Relaxed structures: Sr2Ir3CuGa4

One point defect at a time was put into Sr2Ir3CuGa4: Sr vacancy; B interstitial; H interstitial. The perfect cell has 30 atoms. Its lattice was held, and the atoms relaxed.

Sr2Ir3CuGa4 (P-4m2), relaxed in PBEsol:
{"group": "P-4m2", "cell": {"a": 4.259, "c": 10.273}, "sites": [["Cu", "1b", 0.5, 0.5, 0], ["Ga", "1c", 0.5, 0.5, 0.5], ["Ga", "1d", 0, 0, 0.5], ["Ga", "2g", 0, 0.5, 0.1246], ["Ir", "1a", 0, 0, 0], ["Ir", "2g", 0, 0.5, 0.3691], ["Sr", "2g", 0, 0.5, 0.7522]]}

A neutral Sr vacancy in Sr2Ir3CuGa4 (P-4m2), 30-atom cell, relaxed in r2SCAN:
29
Lattice="4.2953 4.2953 0 -8.5906 4.2953 0 0 0 10.2828" pbc="T T T"
Cu -2.126 2.099 0.035
Cu 2.126 2.197 0.035
Ir -4.295 4.295 0.016
Ir 0.052 4.312 0.013
Ir 4.243 4.279 0.013
Cu -2.148 6.443 0.022
Ga -2.09 4.244 1.277
Ga -6.501 4.347 1.277
Ga 2.148 4.295 1.37
Sr -4.286 2.142 2.555
Sr -4.305 6.448 2.555
Ir -6.428 4.274 3.794
Ir -2.162 4.317 3.794
Ir 2.148 4.295 3.837
Ga 0.008 0.08 5.078
Ga 2.063 2.137 5.076
Ga -2.063 2.159 5.076
Ga -0.008 4.215 5.078
Ga -4.295 4.295 5.142
Ga -2.148 6.443 5.15
Ir 0.045 6.405 6.436
Ir -4.34 6.481 6.436
Ir 0 2.148 6.53
Sr -6.438 4.287 7.737
Sr -2.153 4.304 7.737
Sr 2.148 4.295 7.713
Ga -4.283 2.143 9.001
Ga -4.308 6.447 9.001
Ga 0 2.148 9.06

A neutral Sr vacancy in Sr2Ir3CuGa4 (P-4m2), 30-atom cell, relaxed in PBEsol:
29
Lattice="4.2589 4.2589 0 -8.5178 4.2589 0 0 0 10.2726" pbc="T T T"
Cu -2.13 2.053 0.025
Cu 2.13 2.206 0.025
Ir 4.179 4.229 0.008
Ir -4.259 4.259 0.02
Ir 0.08 4.289 0.008
Cu -2.129 6.388 0.02
Ga -2.054 4.192 1.269
Ga -6.464 4.326 1.269
Ga 2.129 4.259 1.418
Sr -4.254 2.129 2.555
Sr -4.264 6.389 2.555
Ir -6.37 4.232 3.771
Ir -2.148 4.285 3.771
Ir 2.129 4.259 3.858
Ga 0.021 0.077 5.08
Ga 2.048 2.106 5.077
Ga -2.048 2.153 5.077
Ga -0.021 4.182 5.08
Ga -4.259 4.259 5.137
Ga -2.129 6.388 5.146
Ir -4.303 6.424 6.434
Ir 0.044 6.353 6.434
Ir 0 2.129 6.542
Sr -6.386 4.251 7.733
Sr -2.132 4.267 7.733
Sr 2.129 4.259 7.69
Ga -4.252 2.137 8.969
Ga -4.265 6.381 8.969
Ga 0 2.129 9.054

A neutral B interstitial in Sr2Ir3CuGa4 (P-4m2), 30-atom cell, relaxed in r2SCAN:
31
Lattice="4.2953 4.2953 0 -8.5906 4.2953 0 0 0 10.2828" pbc="T T T"
Cu -2.118 2.192 0.02
Ir 0.007 4.356 0.001
Cu -6.364 6.517 0.006
Cu -2.224 6.547 0.011
Ga 2.189 4.344 1.248
Ga -2.199 4.38 1.203
Ga -6.45 4.356 1.795
Sr -4.275 2.188 2.521
Sr -0.021 2.244 2.535
Sr -4.297 6.503 2.666
Ir -2.097 4.303 3.731
Ir 2.092 4.428 3.759
Ir -6.439 4.358 4.123
Ga -0.135 0.128 5.149
Ga 2.094 2.353 5.142
Ga -4.15 4.297 5.15
Ga -2.081 6.362 5.142
Ga -2.149 2.226 5.162
Ga -0.009 4.368 5.159
Ir -4.288 6.509 6.364
Ir -4.266 2.186 6.524
Ir -0.023 2.248 6.508
Sr -6.435 4.359 7.391
Sr -2.12 4.341 7.795
Sr 2.122 4.393 7.771
Ga -4.295 6.517 8.822
Ga -4.291 2.237 9.049
Ga 0.019 2.195 9.021
B -6.471 4.389 10.03
Ir -8.447 4.288 10.224
Ir -4.49 4.452 10.221

A neutral B interstitial in Sr2Ir3CuGa4 (P-4m2), 30-atom cell, relaxed in PBEsol:
31
Lattice="4.2589 4.2589 0 -8.5178 4.2589 0 0 0 10.2726" pbc="T T T"
Cu -2.081 2.148 0.018
Ir 0.021 4.311 0.006
Cu -6.301 6.466 0.011
Cu -2.228 6.498 0.014
Ga -2.179 4.336 1.197
Ga 2.174 4.298 1.279
Ga -6.402 4.328 1.771
Sr -4.243 2.172 2.508
Sr -0.022 2.227 2.539
Sr -4.256 6.444 2.672
Ir -2.078 4.265 3.711
Ir 2.068 4.396 3.763
Ir -6.38 4.318 4.106
Ga -0.128 0.13 5.143
Ga 2.076 2.328 5.135
Ga -4.112 4.253 5.144
Ga -2.057 6.307 5.136
Ga -2.135 2.215 5.162
Ga -0.017 4.337 5.158
Ir -4.249 6.451 6.355
Ir -4.231 2.168 6.541
Ir -0.021 2.231 6.509
Sr -6.377 4.32 7.375
Sr -2.102 4.304 7.8
Sr 2.105 4.359 7.755
Ga -4.263 6.468 8.8
Ga 0.038 2.173 9.001
Ga -4.261 2.221 9.053
B -6.427 4.358 9.99
Ir -8.406 4.254 10.221
Ir -4.442 4.425 10.217

A neutral H interstitial in Sr2Ir3CuGa4 (P-4m2), 30-atom cell, relaxed in r2SCAN:
31
Lattice="4.2953 4.2953 0 -8.5906 4.2953 0 0 0 10.2828" pbc="T T T"
Cu -2.144 2.162 0.003
Ir -0.004 4.312 0.012
Ga -6.437 4.284 1.154
Ga -2.143 4.287 1.3
Ga 2.13 4.326 1.299
Sr -4.226 6.495 2.54
Sr -4.316 2.17 2.556
Sr -0.05 2.192 2.555
H -6.433 5.627 2.742
Ir -2.16 4.308 3.822
Ir 2.152 4.35 3.826
Ir -6.435 4.369 3.779
Ga -8.577 4.305 5.15
Ga -0.005 4.316 5.145
Ga -2.146 6.477 5.145
Ga -2.155 2.177 5.169
Ga 2.154 2.207 5.178
Ga -4.305 4.303 5.156
Ir -4.296 2.151 6.503
Ir 0.002 2.163 6.48
Ir -4.295 6.446 6.495
Sr -6.441 4.312 7.743
Sr -2.149 4.313 7.724
Sr 2.146 4.323 7.732
Ga -4.29 2.165 9.024
Ga -0.006 2.174 9.004
Ga -4.294 6.474 9.019
Ir -0.039 0.036 10.28
Cu 2.139 2.215 10.268
Ir -4.258 4.326 10.274
Cu -2.14 6.38 10.273

A neutral H interstitial in Sr2Ir3CuGa4 (P-4m2), 30-atom cell, relaxed in PBEsol:
31
Lattice="4.2589 4.2589 0 -8.5178 4.2589 0 0 0 10.2726" pbc="T T T"
Ga -6.379 4.267 1.237
Ga -2.135 4.262 1.266
Ga 2.121 4.261 1.271
Sr -4.271 2.137 2.537
Sr -0.07 2.156 2.51
Sr -4.178 6.425 2.522
H -6.384 5.86 3.138
Ir -6.38 4.339 3.776
Ir -2.135 4.252 3.778
Ir 2.128 4.279 3.784
Ga -0.002 0.011 5.129
Ga -2.137 2.13 5.132
Ga -4.251 4.259 5.134
Ga -0.006 4.257 5.12
Ga -2.12 6.405 5.104
Ga 2.13 2.19 5.211
Ir -0.016 2.137 6.485
Ir -4.238 6.389 6.476
Ir -0.002 6.38 6.474
Sr -6.386 4.27 7.71
Sr -2.128 4.264 7.707
Sr 2.125 4.278 7.73
Ga -4.264 2.146 8.976
Ga -0.004 2.141 8.993
Ga -4.25 6.404 8.979
Cu 2.138 2.149 10.249
Ir -0.005 0.01 10.268
Cu -2.145 2.134 10.259
Ir -4.254 4.277 10.255
Ir -0.004 4.278 10.263
Cu -2.122 6.379 10.253
